Relaxed structures: MoFePtNi

Films of MoFePtNi with (110) faces were cut to different thicknesses. Each has the bulk's composition, and bare surfaces. The in-plane lattice was held at the bulk's, and all atoms relaxed.

The (110) surface of MoFePtNi (P4mm), 3.8 Å film, spin-polarized, relaxed in PBE (VASP):
8
Lattice="7.5135 0 0 0 3.7992 0 0 0 14.8989" pbc="T T F"
Pt 1.973 0 6.479
Fe 3.834 1.9 6.593
Mo 7.448 1.9 6.643
Ni 5.529 0 6.665
Ni 5.529 1.9 8.234
Fe 3.834 0 8.306
Mo 7.448 0 8.256
Pt 1.973 1.9 8.42

The (110) surface of MoFePtNi (P4mm), 5.7 Å film, spin-polarized, relaxed in PBE (VASP):
12
Lattice="7.5135 0 0 0 3.7992 0 0 0 16.7978" pbc="T T F"
Pt 1.937 0 6.455
Fe 3.876 1.9 6.606
Mo 7.382 1.9 6.596
Ni 5.57 0 6.709
Fe 3.827 0 8.399
Mo 7.469 0 8.399
Pt 1.93 1.9 8.399
Ni 5.594 1.9 8.399
Ni 5.57 0 10.089
Fe 3.876 1.9 10.192
Mo 7.382 1.9 10.202
Pt 1.937 0 10.342

The (110) surface of MoFePtNi (P4mm), 7.6 Å film, spin-polarized, relaxed in PBE (VASP):
16
Lattice="7.5135 0 0 0 3.7992 0 0 0 18.6967" pbc="T T F"
Pt 2.003 0 6.461
Mo 7.351 1.9 6.581
Ni 5.507 0 6.733
Fe 3.904 1.9 6.651
Mo 7.446 0 8.267
Fe 3.839 0 8.433
Pt 1.93 1.9 8.369
Ni 5.588 1.9 8.463
Ni 5.588 0 10.233
Pt 1.93 0 10.328
Fe 3.839 1.9 10.263
Mo 7.446 1.9 10.429
Fe 3.904 0 12.046
Ni 5.507 1.9 11.964
Mo 7.351 0 12.115
Pt 2.003 1.9 12.236
